Relaxed structures: PoO2

In PoO2, a fraction x of the O atoms was replaced by S. Every composition used one cell of 12 atoms with 8 of these sites, and the atoms and the lattice relaxed.

PoO2 (Fm-3m), relaxed in LDA (CP2K):
{"group": "Fm-3m", "cell": {"a": 5.474}, "sites": [["O", "8c", 0.25, 0.25, 0.25], ["Po", "4a", 0, 0, 0]]}

Po2SO3 (Pn-3m), relaxed in PBEsol (our DFT code):
{"group": "Pn-3m", "origin": 2, "cell": {"a": 5.806}, "sites": [["O", "6d", 0.25, 0.25, 0.75], ["Po", "4c", 0, 0, 0.5], ["S", "2a", 0.25, 0.25, 0.25]]}

Po2SO3 (Pn-3m), relaxed in LDA (CP2K):
{"group": "Pn-3m", "origin": 2, "cell": {"a": 5.828}, "sites": [["O", "6d", 0.25, 0.25, 0.75], ["Po", "4c", 0, 0, 0.5], ["S", "2a", 0.25, 0.25, 0.25]]}

Po4S5O3 (P-43m), relaxed in PBEsol (our DFT code):
{"group": "P-43m", "cell": {"a": 6.225}, "sites": [["O", "3c", 0, 0.5, 0.5], ["Po", "4e", 0.2573, 0.2573, 0.2573], ["S", "1a", 0, 0, 0], ["S", "1b", 0.5, 0.5, 0.5], ["S", "3d", 0, 0, 0.5]]}

Po4S5O3 (P-43m), relaxed in LDA (CP2K):
{"group": "P-43m", "cell": {"a": 6.245}, "sites": [["O", "3c", 0, 0.5, 0.5], ["Po", "4e", 0.2578, 0.2578, 0.2578], ["S", "1a", 0, 0, 0], ["S", "1b", 0.5, 0.5, 0.5], ["S", "3d", 0, 0, 0.5]]}

Po2S3O (Pn-3m), relaxed in PBEsol (our DFT code):
{"group": "Pn-3m", "origin": 2, "cell": {"a": 6.367}, "sites": [["O", "2a", 0.25, 0.25, 0.25], ["Po", "4b", 0, 0, 0], ["S", "6d", 0.25, 0.25, 0.75]]}

Po2S3O (Pn-3m), relaxed in LDA (CP2K):
{"group": "Pn-3m", "origin": 2, "cell": {"a": 6.388}, "sites": [["O", "2a", 0.25, 0.25, 0.25], ["Po", "4b", 0, 0, 0], ["S", "6d", 0.25, 0.25, 0.75]]}

PoS2 (Fm-3m), relaxed in r2SCAN (our DFT code):
{"group": "Fm-3m", "cell": {"a": 6.646}, "sites": [["Po", "4a", 0, 0, 0], ["S", "8c", 0.25, 0.25, 0.25]]}

PoS2 (Fm-3m), relaxed in PBEsol (our DFT code):
{"group": "Fm-3m", "cell": {"a": 6.591}, "sites": [["Po", "4a", 0, 0, 0], ["S", "8c", 0.25, 0.25, 0.25]]}

PoS2 (Fm-3m), relaxed in LDA (CP2K):
{"group": "Fm-3m", "cell": {"a": 6.615}, "sites": [["Po", "4a", 0, 0, 0], ["S", "8c", 0.25, 0.25, 0.25]]}
